Relaxed structures: PbRuO3S

In PbRuO3S, every S atom was replaced by Se or Te. Each began in the structure of PbRuO3S, and the atoms and the lattice relaxed within its symmetry.

PbRuO3Se (Amm2), held on the lattice of PbRuO3S, spin-polarized, relaxed in PBEsol (VASP):
{"group": "Amm2", "cell": {"a": 3.428, "b": 6.552, "c": 7.761}, "sites": [["O", "2b", 0.5, 0, 0.8373], ["O", "4d", 0, 0.2114, 0.4654], ["Pb", "2b", 0.5, 0, 0.5547], ["Ru", "2a", 0, 0, 0.9828], ["Se", "2b", 0.5, 0, 0.1943]]}
